Relaxed structures: Cd6LaSc

Biaxial strain was applied to Cd6LaSc in the (001) plane. Positive strain is tensile. The atoms and the rest of the lattice relaxed, so that the only stress is the imposed one.

Cd6LaSc (P4/mmm), -1.6% biaxial strain in the (001) plane, relaxed in r2SCAN (VASP):
{"group": "P4/mmm", "cell": {"a": 4.943, "c": 7.447}, "sites": [["Cd", "1b", 0, 0, 0.5], ["Cd", "1c", 0.5, 0.5, 0], ["Cd", "4i", 0, 0.5, 0.2714], ["La", "1a", 0, 0, 0], ["Sc", "1d", 0.5, 0.5, 0.5]]}

Cd6LaSc (P4/mmm), -1.6% biaxial strain in the (001) plane, relaxed in PBEsol (VASP):
{"group": "P4/mmm", "cell": {"a": 4.884, "c": 7.356}, "sites": [["Cd", "1b", 0, 0, 0.5], ["Cd", "1c", 0.5, 0.5, 0], ["Cd", "4i", 0, 0.5, 0.2705], ["La", "1a", 0, 0, 0], ["Sc", "1d", 0.5, 0.5, 0.5]]}

Cd6LaSc (P4/mmm), -0.8% biaxial strain in the (001) plane, relaxed in r2SCAN (VASP):
{"group": "P4/mmm", "cell": {"a": 4.983, "c": 7.37}, "sites": [["Cd", "1b", 0, 0, 0.5], ["Cd", "1c", 0.5, 0.5, 0], ["Cd", "4i", 0, 0.5, 0.2716], ["La", "1a", 0, 0, 0], ["Sc", "1d", 0.5, 0.5, 0.5]]}

Cd6LaSc (P4/mmm), -0.8% biaxial strain in the (001) plane, relaxed in PBEsol (VASP):
{"group": "P4/mmm", "cell": {"a": 4.924, "c": 7.28}, "sites": [["Cd", "1b", 0, 0, 0.5], ["Cd", "1c", 0.5, 0.5, 0], ["Cd", "4i", 0, 0.5, 0.2707], ["La", "1a", 0, 0, 0], ["Sc", "1d", 0.5, 0.5, 0.5]]}

Cd6LaSc (P4/mmm), +0.8% biaxial strain in the (001) plane, relaxed in r2SCAN (VASP):
{"group": "P4/mmm", "cell": {"a": 5.064, "c": 7.199}, "sites": [["Cd", "1b", 0, 0, 0.5], ["Cd", "1c", 0.5, 0.5, 0], ["Cd", "4i", 0, 0.5, 0.272], ["La", "1a", 0, 0, 0], ["Sc", "1d", 0.5, 0.5, 0.5]]}

Cd6LaSc (P4/mmm), +0.8% biaxial strain in the (001) plane, relaxed in PBEsol (VASP):
{"group": "P4/mmm", "cell": {"a": 5.004, "c": 7.114}, "sites": [["Cd", "1b", 0, 0, 0.5], ["Cd", "1c", 0.5, 0.5, 0], ["Cd", "4i", 0, 0.5, 0.2711], ["La", "1a", 0, 0, 0], ["Sc", "1d", 0.5, 0.5, 0.5]]}

Cd6LaSc (P4/mmm), +1.6% biaxial strain in the (001) plane, relaxed in r2SCAN (VASP):
{"group": "P4/mmm", "cell": {"a": 5.104, "c": 7.121}, "sites": [["Cd", "1b", 0, 0, 0.5], ["Cd", "1c", 0.5, 0.5, 0], ["Cd", "4i", 0, 0.5, 0.2721], ["La", "1a", 0, 0, 0], ["Sc", "1d", 0.5, 0.5, 0.5]]}

Cd6LaSc (P4/mmm), +1.6% biaxial strain in the (001) plane, relaxed in PBEsol (VASP):
{"group": "P4/mmm", "cell": {"a": 5.043, "c": 7.036}, "sites": [["Cd", "1b", 0, 0, 0.5], ["Cd", "1c", 0.5, 0.5, 0], ["Cd", "4i", 0, 0.5, 0.2712], ["La", "1a", 0, 0, 0], ["Sc", "1d", 0.5, 0.5, 0.5]]}

Cd6LaSc (P4/mmm), +1.6% biaxial strain in the (001) plane, other dimensions held, relaxed in r2SCAN (VASP):
{"group": "P4/mmm", "cell": {"a": 5.104, "c": 7.285}, "sites": [["Cd", "1b", 0, 0, 0.5], ["Cd", "1c", 0.5, 0.5, 0], ["Cd", "4i", 0, 0.5, 0.2726], ["La", "1a", 0, 0, 0], ["Sc", "1d", 0.5, 0.5, 0.5]]}

Cd6LaSc (P4/mmm), +1.6% biaxial strain in the (001) plane, other dimensions held, relaxed in PBEsol (VASP):
{"group": "P4/mmm", "cell": {"a": 5.043, "c": 7.198}, "sites": [["Cd", "1b", 0, 0, 0.5], ["Cd", "1c", 0.5, 0.5, 0], ["Cd", "4i", 0, 0.5, 0.2715], ["La", "1a", 0, 0, 0], ["Sc", "1d", 0.5, 0.5, 0.5]]}
